IrPt2CoAl4 (Cmmm)

IrPt2CoAl4 was derived from Ir3CoAl4 (Cmmm; itself made from IrAl by substitution) by replacing 66.7% of the Ir by Pt in an ordered pattern.

How was it computed?
Our DFT code relaxed the cell in r2SCAN, with our DFT code's soft PAW datasets, plane waves to 500 eV, Gaussian smearing of 0.1 eV. A copy was also relaxed with the hybrid HSE06 (our DFT code), PBEsol (our DFT code) and the machine-learned potential SevenNet-0.

Computing times, on virtual CPUs of a shared AMD EPYC server
Method | k-points | One run
r2SCAN (our DFT code) | 7×7×8 | 66 s on 1 CPU
PBEsol (our DFT code) | 7×7×8 | 42 s on 1 CPU
TM (VASP) | 7×7×8 | not given
r2SCAN (our DFT code, second run) | 7×7×8 | 43 s on 1 CPU
HSE06 (our DFT code) | 6×6×7 | 44 s on 4 CPUs
SevenNet-0 | n/a | under 1 s on 1 CPU
PBEsol+DMFT (w2dynamics) | 8×8×8 | not given
One run is the wall time to compute the 8-atom cell from scratch, at fixed geometry with those k-points, plus any analysis of its bands, orbitals and charges, which differs between methods. DMFT's k-points and times are for primitive cells, which can have fewer atoms, and one run covers its bands and all the iterations of its loop.

The properties listed below are for a state with no moment on Co. HSE06 tends to make a metal's bands too wide and its moments too large, so a GGA is often nearer to measurement. The density of states is a broadened average over interpolated bands, and can be 20% or more from the value at the Fermi level itself.

What does the calculation predict?
Property | r2SCAN | HSE06 | PBEsol | SevenNet-0
Formation energy (eV/atom) | −0.882 | −0.949 | −0.851 | −0.885
Volume per atom (Å³) | 13.44 | 13.36 | 13.37 | 13.66
Bulk modulus (GPa) | 214 | 215 | 211 | 184
Density of states within 0.4 eV of E_F (states/eV per atom) | 0.29 | 0.20 | 0.33 | n/a
Shear modulus (GPa) | 104 | 113 | 98 | 28
Debye temperature from elasticity (K) | 418 | 435 | 406 | 221

It has no band gap in r2SCAN, and the states at the Fermi level are mainly Co d and Al p. It has none in HSE06 either. Dynamical mean-field theory (PBEsol+DMFT in w2dynamics; U = 7.3 eV and J = 0.88 eV on Co d) describes the paramagnet at 600 K. Such results depend on U and J. The paramagnet is a Fermi liquid. It has a mass enhancement of 1.3 and no large unscreened d moment.

What is known of its stability?
At 0 K, PBEsol finds no imaginary vibration at the zone centre, though SevenNet-0 finds it unstable, with imaginary vibration in a supercell of 64 atoms (down to 52i cm⁻¹).

Where are the atoms?
{"space_group": "Cmmm (No. 65)", "abc_angstrom": [6.726, 8.014, 3.989], "angles": [90, 90, 90], "sites": [["Al", "4e", 0.25, 0.25, 0], ["Al", "4h", 0.2538, 0, 0.5], ["Co", "2b", 0, 0.5, 0], ["Pt", "4j", 0, 0.2573, 0.5], ["Ir", "2a", 0, 0, 0]]}